Relaxed structures: TlGaCl2Br2

In TlGaCl2Br2, every Tl atom was replaced by K, Ag or In. Each began in the structure of TlGaCl2Br2, and the atoms and the lattice relaxed within its symmetry.

KGaCl2Br2 (C2/m), held on the lattice of TlGaCl2Br2, relaxed in rev-vdW-DF2 (VASP):
{"group": "C2/m", "cell": {"a": 11.53, "b": 3.717, "c": 8.2, "beta": 112.34}, "sites": [["Br", "4i", 0.152, 0, 0.3067], ["Cl", "4i", 0.116, 0.5, 0.9259], ["Ga", "2a", 0, 0, 0], ["K", "2d", 0, 0.5, 0.5]]}
